Relaxed structures: CoRuAl2

A uniaxial stress strained CoRuAl2 along [001]. Positive strain is tensile. The atoms and the rest of the lattice relaxed, so that the only stress is the imposed one.

CoRuAl2 (P4/mmm), -3% uniaxial strain along [001], relaxed in PBEsol:
{"group": "P4/mmm", "cell": {"a": 2.941, "c": 5.619}, "sites": [["Al", "2h", 0.5, 0.5, 0.2432], ["Co", "1a", 0, 0, 0], ["Ru", "1b", 0, 0, 0.5]]}

CoRuAl2 (P4/mmm), -1.5% uniaxial strain along [001], relaxed in PBEsol:
{"group": "P4/mmm", "cell": {"a": 2.927, "c": 5.706}, "sites": [["Al", "2h", 0.5, 0.5, 0.2426], ["Co", "1a", 0, 0, 0], ["Ru", "1b", 0, 0, 0.5]]}

CoRuAl2 (P4/mmm), +1.5% uniaxial strain along [001], relaxed in PBEsol:
{"group": "P4/mmm", "cell": {"a": 2.9, "c": 5.88}, "sites": [["Al", "2h", 0.5, 0.5, 0.2413], ["Co", "1a", 0, 0, 0], ["Ru", "1b", 0, 0, 0.5]]}

CoRuAl2 (P4/mmm), +3% uniaxial strain along [001], relaxed in PBEsol:
{"group": "P4/mmm", "cell": {"a": 2.887, "c": 5.967}, "sites": [["Al", "2h", 0.5, 0.5, 0.2405], ["Co", "1a", 0, 0, 0], ["Ru", "1b", 0, 0, 0.5]]}

CoRuAl2 (P4/mmm), +3% uniaxial strain along [001], other dimensions held, relaxed in PBEsol:
{"group": "P4/mmm", "cell": {"a": 2.914, "c": 5.967}, "sites": [["Al", "2h", 0.5, 0.5, 0.2417], ["Co", "1a", 0, 0, 0], ["Ru", "1b", 0, 0, 0.5]]}
